Relaxed structures: TiNb14Al

One point defect at a time was put into TiNb14Al: Ti-on-Nb antisite (site 2 of 5); Nb vacancy (site 3 of 5). The perfect cell has 32 atoms. Its lattice was held, and the atoms relaxed.

TiNb14Al (P4/mmm), relaxed in r2SCAN+SOC:
{"group": "P4/mmm", "cell": {"a": 6.601, "c": 6.549}, "sites": [["Al", "1c", 0.5, 0.5, 0], ["Nb", "1b", 0, 0, 0.5], ["Nb", "1d", 0.5, 0.5, 0.5], ["Nb", "2e", 0, 0.5, 0.5], ["Nb", "2f", 0, 0.5, 0], ["Nb", "8r", 0.2485, 0.2485, 0.254], ["Ti", "1a", 0, 0, 0]]}

A neutral Ti-on-Nb antisite (site 2 of 5) in TiNb14Al (P4/mmm), 32-atom cell, relaxed in r2SCAN:
{"group": "I4/mmm", "cell": {"a": 9.335, "c": 13.101}, "sites": [["Al", "4e", 0, 0, 0.2507], ["Nb", "2b", 0, 0, 0.5], ["Nb", "4c", 0, 0.5, 0], ["Nb", "8f", 0.25, 0.25, 0.25], ["Nb", "8h", 0.2461, 0.2461, 0], ["Nb", "16n", 0, 0.2517, 0.3774], ["Nb", "16n", 0, 0.2519, 0.124], ["Ti", "2a", 0, 0, 0], ["Ti", "4d", 0, 0.5, 0.25]]}

A neutral Ti-on-Nb antisite (site 2 of 5) in TiNb14Al (P4/mmm), 32-atom cell, relaxed in PBEsol:
{"group": "I4/mmm", "cell": {"a": 9.246, "c": 12.988}, "sites": [["Al", "4e", 0, 0, 0.2507], ["Nb", "2b", 0, 0, 0.5], ["Nb", "4c", 0, 0.5, 0], ["Nb", "8f", 0.25, 0.25, 0.25], ["Nb", "8h", 0.2468, 0.2468, 0], ["Nb", "16n", 0, 0.2519, 0.124], ["Nb", "16n", 0, 0.2521, 0.3771], ["Ti", "2a", 0, 0, 0], ["Ti", "4d", 0, 0.5, 0.25]]}

A neutral Ti-on-Nb antisite (site 2 of 5) in TiNb14Al (P4/mmm), 32-atom cell, relaxed in r2SCAN+SOC:
{"group": "I4/mmm", "cell": {"a": 9.335, "c": 13.098}, "sites": [["Al", "4e", 0, 0, 0.2508], ["Nb", "2b", 0, 0, 0.5], ["Nb", "4c", 0, 0.5, 0], ["Nb", "8f", 0.25, 0.25, 0.25], ["Nb", "8h", 0.2459, 0.2459, 0], ["Nb", "16n", 0, 0.2516, 0.3774], ["Nb", "16n", 0, 0.2518, 0.1241], ["Ti", "2a", 0, 0, 0], ["Ti", "4d", 0, 0.5, 0.25]]}

A neutral Nb vacancy (site 3 of 5) in TiNb14Al (P4/mmm), 32-atom cell, relaxed in r2SCAN:
{"group": "Fmmm", "cell": {"a": 13.101, "b": 13.202, "c": 13.202}, "sites": [["Al", "8d", 0.25, 0, 0.25], ["Nb", "4a", 0, 0, 0], ["Nb", "8c", 0, 0.25, 0.25], ["Nb", "8f", 0.25, 0.25, 0.25], ["Nb", "8g", 0.2435, 0, 0], ["Nb", "8h", 0, 0.2476, 0], ["Nb", "8i", 0, 0, 0.2467], ["Nb", "32p", 0.119, 0.1201, 0.3818], ["Nb", "32p", 0.124, 0.1281, 0.1271], ["Ti", "8e", 0.25, 0.25, 0]]}

A neutral Nb vacancy (site 3 of 5) in TiNb14Al (P4/mmm), 32-atom cell, relaxed in PBEsol:
{"group": "Fmmm", "cell": {"a": 12.988, "b": 13.075, "c": 13.075}, "sites": [["Al", "8d", 0.25, 0, 0.25], ["Nb", "4a", 0, 0, 0], ["Nb", "8c", 0, 0.25, 0.25], ["Nb", "8f", 0.25, 0.25, 0.25], ["Nb", "8g", 0.2451, 0, 0], ["Nb", "8h", 0, 0.2483, 0], ["Nb", "8i", 0, 0, 0.247], ["Nb", "32p", 0.1194, 0.1209, 0.381], ["Nb", "32p", 0.1242, 0.128, 0.1264], ["Ti", "8e", 0.25, 0.25, 0]]}

A neutral Nb vacancy (site 3 of 5) in TiNb14Al (P4/mmm), 32-atom cell, relaxed in r2SCAN+SOC:
{"group": "Fmmm", "cell": {"a": 13.098, "b": 13.202, "c": 13.202}, "sites": [["Al", "8d", 0.25, 0, 0.25], ["Nb", "4a", 0, 0, 0], ["Nb", "8c", 0, 0.25, 0.25], ["Nb", "8f", 0.25, 0.25, 0.25], ["Nb", "8g", 0.2431, 0, 0], ["Nb", "8h", 0, 0.2475, 0], ["Nb", "8i", 0, 0, 0.2466], ["Nb", "32p", 0.119, 0.1198, 0.3821], ["Nb", "32p", 0.1238, 0.1282, 0.1273], ["Ti", "8e", 0.25, 0.25, 0]]}
